Relaxed structures: PbGe2

In PbGe2, a fraction x of the Pb atoms was replaced by Si. Every composition used one cell of 12 atoms with 4 of these sites, and the atoms and the lattice relaxed.

PbGe2 (Cm), relaxed in r2SCAN:
{"group": "Cm", "cell": {"a": 7.512, "b": 12.983, "c": 4.288, "beta": 124.79}, "sites": [["Ge", "2a", 0.2481, 0, 0.2483], ["Ge", "2a", 0.4685, 0, 0.9685], ["Ge", "4b", 0.0182, 0.1555, 0.018], ["Pb", "4b", 0.2485, 0.3357, 0.2486]]}

PbGe2 (Cm), relaxed in PBEsol:
{"group": "Cm", "cell": {"a": 7.493, "b": 12.959, "c": 4.277, "beta": 124.75}, "sites": [["Ge", "2a", 0.2488, 0, 0.249], ["Ge", "2a", 0.4687, 0, 0.9684], ["Ge", "4b", 0.0183, 0.1556, 0.018], ["Pb", "4b", 0.248, 0.3357, 0.2483]]}

PbGe2 (Cm), relaxed in HSE06:
{"group": "Cm", "cell": {"a": 7.504, "b": 12.972, "c": 4.29, "beta": 124.85}, "sites": [["Ge", "2a", 0.2484, 0, 0.2485], ["Ge", "2a", 0.4699, 0, 0.9699], ["Ge", "4b", 0.0173, 0.156, 0.0171], ["Pb", "4b", 0.2486, 0.3356, 0.2487]]}

Pb3SiGe8 (P1), relaxed in PBEsol:
12
Lattice="-2.0968 6.3405 2.9968 -2.096 -6.3414 2.9993 4.1912 -0.0014 5.995" pbc="T T T"
Ge -1.922 4.356 3.04
Ge -2.108 -0.007 3.168
Pb 0.004 -4.254 4.512
Ge -0.003 0.038 4.503
Si 0.012 4.278 4.501
Ge 0.008 2.195 5.767
Ge -0.163 -1.944 6.007
Ge 0.007 6.156 6.078
Pb 2.096 -2.113 7.494
Pb 2.079 2.129 7.513
Ge 2.074 -4.418 8.867
Ge 0 -0.088 10.495

Pb3SiGe8 (P1), relaxed in HSE06:
12
Lattice="-2.1067 6.3362 2.9936 -2.1058 -6.3368 2.9956 4.2114 -0.0012 5.9884" pbc="T T T"
Ge -1.94 4.348 3.036
Ge -2.119 -0.003 3.16
Pb 0 -4.252 4.496
Ge -0.007 0.032 4.496
Si 0.008 4.271 4.491
Ge 0.011 2.187 5.778
Ge -0.154 -1.953 6.007
Ge 0.009 6.158 6.072
Pb 2.109 -2.106 7.484
Pb 2.096 2.127 7.497
Ge 2.085 -4.403 8.865
Ge 0.003 -0.081 10.485

PbSiGe4 (Cc), relaxed in PBEsol:
{"group": "Cc", "cell": {"a": 7.131, "b": 12.411, "c": 7.106, "beta": 109.2}, "sites": [["Ge", "4a", 0.2292, 0.098, 0.4787], ["Ge", "4a", 0.242, 0.2658, 0.0037], ["Ge", "4a", 0.2779, 0.422, 0.5154], ["Ge", "4a", 0.3742, 0.2572, 0.3741], ["Pb", "4a", 0.3761, 0.0853, 0.8766], ["Si", "4a", 0.3756, 0.4178, 0.8764]]}

PbSiGe4 (Cc), relaxed in HSE06:
{"group": "Cc", "cell": {"a": 7.134, "b": 12.404, "c": 7.12, "beta": 109.09}, "sites": [["Ge", "4a", 0.23, 0.0972, 0.4802], ["Ge", "4a", 0.2425, 0.2653, 0.004], ["Ge", "4a", 0.2765, 0.4217, 0.5147], ["Ge", "4a", 0.3742, 0.2567, 0.3741], ["Pb", "4a", 0.3759, 0.0854, 0.8761], ["Si", "4a", 0.3759, 0.4178, 0.8759]]}

PbSi3Ge8 (P1), relaxed in PBEsol:
12
Lattice="-2.0163 6.0507 2.8495 -2.0164 -6.0516 2.8514 4.0335 -0.0009 5.7015" pbc="T T T"
Ge -2.005 3.987 2.883
Pb 0.004 -4.031 4.285
Ge -0.005 0.019 4.279
Si 0 4.005 4.277
Ge 0.161 2.047 5.618
Ge -0.016 -1.856 5.828
Ge -0.019 5.856 5.762
Si 2.012 -1.977 7.124
Si 2.025 2.024 7.12
Ge 1.87 -4.001 8.448
Ge 2.029 0.015 8.518
Ge -0.001 -0.047 9.974

PbSi3Ge8 (P1), relaxed in HSE06:
12
Lattice="-2.0203 6.0595 2.8537 -2.0201 -6.06 2.855 4.0414 -0.0007 5.7094" pbc="T T T"
Ge -2.009 3.995 2.888
Pb 0.004 -4.037 4.289
Ge -0.002 0.016 4.285
Si 0.002 4.013 4.284
Ge 0.153 2.049 5.628
Ge -0.015 -1.867 5.831
Ge -0.017 5.873 5.767
Si 2.015 -1.981 7.134
Si 2.027 2.027 7.128
Ge 1.879 -4.007 8.465
Ge 2.033 0.015 8.531
Ge -0.002 -0.045 9.988

SiGe2 (Cm), relaxed in PBEsol:
{"group": "Cm", "cell": {"a": 6.838, "b": 11.841, "c": 3.948, "beta": 125.25}, "sites": [["Ge", "2a", 0.0076, 0.5, 0.0076], ["Ge", "2a", 0.2499, 0, 0.25], ["Ge", "4b", 0.4961, 0.3306, 0.996], ["Si", "4b", 0.2502, 0.3329, 0.2502]]}

SiGe2 (started in Cm), relaxed in HSE06:
{"group": "Imm2", "cell": {"a": 3.956, "b": 11.865, "c": 5.595}, "sites": [["Ge", "2a", 0, 0, 0.9924], ["Ge", "2b", 0, 0.5, 0.75], ["Ge", "4d", 0, 0.3307, 0.0038], ["Si", "4d", 0, 0.1671, 0.7499]]}
